Relaxed structures: Pb2Sb2O4BrCl

A uniaxial stress strained Pb2Sb2O4BrCl along [001]. Positive strain is tensile. Indices refer to the conventional cell of the ordered crystal (Amm2). The atoms and the rest of the lattice relaxed, so that the only stress is the imposed one.

Pb2Sb2O4BrCl (Amm2), -1.6% uniaxial strain along [001], relaxed in r2SCAN (our DFT code):
{"group": "Amm2", "cell": {"a": 5.495, "b": 5.688, "c": 12.415}, "sites": [["Br", "2a", 0, 0, 0.2444], ["Cl", "2b", 0.5, 0, 0.759], ["O", "8f", 0.2501, 0.2242, 0.4999], ["Pb", "2a", 0, 0, 0.8839], ["Pb", "2b", 0.5, 0, 0.1137], ["Sb", "2a", 0, 0, 0.5774], ["Sb", "2b", 0.5, 0, 0.4221]]}

Pb2Sb2O4BrCl (Amm2), -1.6% uniaxial strain along [001], relaxed in PBEsol (our DFT code):
{"group": "Amm2", "cell": {"a": 5.487, "b": 5.649, "c": 12.105}, "sites": [["Br", "2a", 0, 0, 0.2446], ["Cl", "2b", 0.5, 0, 0.7582], ["O", "8f", 0.2502, 0.2267, 0.4999], ["Pb", "2a", 0, 0, 0.8823], ["Pb", "2b", 0.5, 0, 0.1158], ["Sb", "2a", 0, 0, 0.5805], ["Sb", "2b", 0.5, 0, 0.419]]}

Pb2Sb2O4BrCl (Amm2), -1.6% uniaxial strain along [001], relaxed in BEEF-vdW (VASP):
{"group": "Amm2", "cell": {"a": 5.568, "b": 5.766, "c": 12.734}, "sites": [["Br", "2a", 0, 0, 0.2446], ["Cl", "2b", 0.5, 0, 0.7587], ["O", "8f", 0.2501, 0.2246, 0.4999], ["Pb", "2a", 0, 0, 0.8847], ["Pb", "2b", 0.5, 0, 0.113], ["Sb", "2a", 0, 0, 0.5765], ["Sb", "2b", 0.5, 0, 0.4229]]}

Pb2Sb2O4BrCl (Amm2), -0.8% uniaxial strain along [001], relaxed in r2SCAN (our DFT code):
{"group": "Amm2", "cell": {"a": 5.488, "b": 5.677, "c": 12.516}, "sites": [["Br", "2a", 0, 0, 0.2446], ["Cl", "2b", 0.5, 0, 0.7589], ["O", "8f", 0.2501, 0.2246, 0.4999], ["Pb", "2a", 0, 0, 0.8842], ["Pb", "2b", 0.5, 0, 0.1134], ["Sb", "2a", 0, 0, 0.5769], ["Sb", "2b", 0.5, 0, 0.4225]]}

Pb2Sb2O4BrCl (Amm2), -0.8% uniaxial strain along [001], relaxed in PBEsol (our DFT code):
{"group": "Amm2", "cell": {"a": 5.48, "b": 5.638, "c": 12.203}, "sites": [["Br", "2a", 0, 0, 0.2448], ["Cl", "2b", 0.5, 0, 0.7581], ["O", "8f", 0.2502, 0.2271, 0.4999], ["Pb", "2a", 0, 0, 0.8826], ["Pb", "2b", 0.5, 0, 0.1154], ["Sb", "2a", 0, 0, 0.5801], ["Sb", "2b", 0.5, 0, 0.4194]]}

Pb2Sb2O4BrCl (Amm2), -0.8% uniaxial strain along [001], relaxed in BEEF-vdW (VASP):
{"group": "Amm2", "cell": {"a": 5.561, "b": 5.757, "c": 12.838}, "sites": [["Br", "2a", 0, 0, 0.2448], ["Cl", "2b", 0.5, 0, 0.7587], ["O", "8f", 0.2501, 0.2249, 0.4999], ["Pb", "2a", 0, 0, 0.885], ["Pb", "2b", 0.5, 0, 0.1127], ["Sb", "2a", 0, 0, 0.5761], ["Sb", "2b", 0.5, 0, 0.4233]]}

Pb2Sb2O4BrCl (Amm2), +0.8% uniaxial strain along [001], relaxed in r2SCAN (our DFT code):
{"group": "Amm2", "cell": {"a": 5.474, "b": 5.657, "c": 12.718}, "sites": [["Br", "2a", 0, 0, 0.245], ["Cl", "2b", 0.5, 0, 0.7588], ["O", "8f", 0.2501, 0.2253, 0.4999], ["Pb", "2a", 0, 0, 0.8848], ["Pb", "2b", 0.5, 0, 0.1127], ["Sb", "2a", 0, 0, 0.5761], ["Sb", "2b", 0.5, 0, 0.4233]]}

Pb2Sb2O4BrCl (Amm2), +0.8% uniaxial strain along [001], relaxed in PBEsol (our DFT code):
{"group": "Amm2", "cell": {"a": 5.466, "b": 5.617, "c": 12.4}, "sites": [["Br", "2a", 0, 0, 0.2452], ["Cl", "2b", 0.5, 0, 0.7581], ["O", "8f", 0.2502, 0.2278, 0.4999], ["Pb", "2a", 0, 0, 0.8831], ["Pb", "2b", 0.5, 0, 0.1148], ["Sb", "2a", 0, 0, 0.5792], ["Sb", "2b", 0.5, 0, 0.4202]]}

Pb2Sb2O4BrCl (Amm2), +0.8% uniaxial strain along [001], relaxed in BEEF-vdW (VASP):
{"group": "Amm2", "cell": {"a": 5.548, "b": 5.739, "c": 13.045}, "sites": [["Br", "2a", 0, 0, 0.245], ["Cl", "2b", 0.5, 0, 0.759], ["O", "8f", 0.2501, 0.2255, 0.4998], ["Pb", "2a", 0, 0, 0.8855], ["Pb", "2b", 0.5, 0, 0.1119], ["Sb", "2a", 0, 0, 0.5752], ["Sb", "2b", 0.5, 0, 0.4241]]}

Pb2Sb2O4BrCl (Amm2), +1.6% uniaxial strain along [001], relaxed in r2SCAN (our DFT code):
{"group": "Amm2", "cell": {"a": 5.468, "b": 5.648, "c": 12.819}, "sites": [["Br", "2a", 0, 0, 0.2451], ["Cl", "2b", 0.5, 0, 0.759], ["O", "8f", 0.2501, 0.2257, 0.4998], ["Pb", "2a", 0, 0, 0.885], ["Pb", "2b", 0.5, 0, 0.1123], ["Sb", "2a", 0, 0, 0.5756], ["Sb", "2b", 0.5, 0, 0.4236]]}

Pb2Sb2O4BrCl (Amm2), +1.6% uniaxial strain along [001], relaxed in PBEsol (our DFT code):
{"group": "Amm2", "cell": {"a": 5.459, "b": 5.608, "c": 12.499}, "sites": [["Br", "2a", 0, 0, 0.2453], ["Cl", "2b", 0.5, 0, 0.7581], ["O", "8f", 0.2502, 0.2282, 0.4999], ["Pb", "2a", 0, 0, 0.8834], ["Pb", "2b", 0.5, 0, 0.1144], ["Sb", "2a", 0, 0, 0.5787], ["Sb", "2b", 0.5, 0, 0.4206]]}

Pb2Sb2O4BrCl (Amm2), +1.6% uniaxial strain along [001], relaxed in BEEF-vdW (VASP):
{"group": "Amm2", "cell": {"a": 5.542, "b": 5.731, "c": 13.149}, "sites": [["Br", "2a", 0, 0, 0.2451], ["Cl", "2b", 0.5, 0, 0.7593], ["O", "8f", 0.2501, 0.2258, 0.4998], ["Pb", "2a", 0, 0, 0.8858], ["Pb", "2b", 0.5, 0, 0.1115], ["Sb", "2a", 0, 0, 0.5747], ["Sb", "2b", 0.5, 0, 0.4245]]}

Pb2Sb2O4BrCl (Amm2), +1.6% uniaxial strain along [001], other dimensions held, relaxed in r2SCAN (our DFT code):
{"group": "Amm2", "cell": {"a": 5.481, "b": 5.667, "c": 12.819}, "sites": [["Br", "2a", 0, 0, 0.2448], ["Cl", "2b", 0.5, 0, 0.7597], ["O", "8f", 0.2501, 0.2251, 0.4998], ["Pb", "2a", 0, 0, 0.8852], ["Pb", "2b", 0.5, 0, 0.1118], ["Sb", "2a", 0, 0, 0.5754], ["Sb", "2b", 0.5, 0, 0.4238]]}

Pb2Sb2O4BrCl (Amm2), +1.6% uniaxial strain along [001], other dimensions held, relaxed in PBEsol (our DFT code):
{"group": "Amm2", "cell": {"a": 5.473, "b": 5.627, "c": 12.499}, "sites": [["Br", "2a", 0, 0, 0.2451], ["Cl", "2b", 0.5, 0, 0.7586], ["O", "8f", 0.2502, 0.2276, 0.4998], ["Pb", "2a", 0, 0, 0.8837], ["Pb", "2b", 0.5, 0, 0.114], ["Sb", "2a", 0, 0, 0.5785], ["Sb", "2b", 0.5, 0, 0.4208]]}

Pb2Sb2O4BrCl (Amm2), +1.6% uniaxial strain along [001], other dimensions held, relaxed in BEEF-vdW (VASP):
{"group": "Amm2", "cell": {"a": 5.555, "b": 5.748, "c": 13.149}, "sites": [["Br", "2a", 0, 0, 0.2448], ["Cl", "2b", 0.5, 0, 0.7599], ["O", "8f", 0.2501, 0.2254, 0.4998], ["Pb", "2a", 0, 0, 0.8859], ["Pb", "2b", 0.5, 0, 0.1111], ["Sb", "2a", 0, 0, 0.5744], ["Sb", "2b", 0.5, 0, 0.4246]]}
